Relaxed structures: Nb2MoRu9

In Nb2MoRu9, every Nb atom was replaced by Ti or W. Each began in the structure of Nb2MoRu9, and the atoms and the lattice relaxed within its symmetry.

Nb2MoRu9 (P-3m1), relaxed in mBEEF (VASP):
{"group": "P-3m1", "cell": {"a": 5.42, "c": 6.638}, "sites": [["Mo", "1a", 0, 0, 0], ["Nb", "2d", "1/3", "2/3", 0.6651], ["Ru", "3e", 0, 0.5, 0], ["Ru", "6i", 0.1648, 0.3296, 0.3295]]}

Ti2MoRu9 (P-3m1), relaxed in PBEsol (our DFT code):
{"group": "P-3m1", "cell": {"a": 5.381, "c": 6.601}, "sites": [["Mo", "1a", 0, 0, 0], ["Ru", "3e", 0, 0.5, 0], ["Ru", "6i", 0.1656, 0.3313, 0.3316], ["Ti", "2d", "1/3", "2/3", 0.67]]}

Ti2MoRu9 (P-3m1), relaxed in mBEEF (VASP):
{"group": "P-3m1", "cell": {"a": 5.379, "c": 6.598}, "sites": [["Mo", "1a", 0, 0, 0], ["Ru", "3e", 0, 0.5, 0], ["Ru", "6i", 0.1653, 0.3306, 0.3307], ["Ti", "2d", "1/3", "2/3", 0.6689]]}

Ti2MoRu9 (P-3m1), relaxed in HSE06 (our DFT code):
{"group": "P-3m1", "cell": {"a": 5.376, "c": 6.594}, "sites": [["Mo", "1a", 0, 0, 0], ["Ru", "3e", 0, 0.5, 0], ["Ru", "6i", 0.1652, 0.3304, 0.3309], ["Ti", "2d", "1/3", "2/3", 0.6704]]}

MoW2Ru9 (P-3m1), relaxed in PBEsol (our DFT code):
{"group": "P-3m1", "cell": {"a": 5.394, "c": 6.608}, "sites": [["Mo", "1a", 0, 0, 0], ["Ru", "3e", 0, 0.5, 0], ["Ru", "6i", 0.1665, 0.3331, 0.3331], ["W", "2d", "1/3", "2/3", 0.6668]]}

MoW2Ru9 (P-3m1), relaxed in mBEEF (VASP):
{"group": "P-3m1", "cell": {"a": 5.378, "c": 6.595}, "sites": [["Mo", "1a", 0, 0, 0], ["Ru", "3e", 0, 0.5, 0], ["Ru", "6i", 0.1667, 0.3334, 0.3336], ["W", "2d", "1/3", "2/3", 0.6673]]}

MoW2Ru9 (P-3m1), relaxed in HSE06 (our DFT code):
{"group": "P-3m1", "cell": {"a": 5.385, "c": 6.599}, "sites": [["Mo", "1a", 0, 0, 0], ["Ru", "3e", 0, 0.5, 0], ["Ru", "6i", 0.1665, 0.333, 0.3331], ["W", "2d", "1/3", "2/3", 0.6666]]}
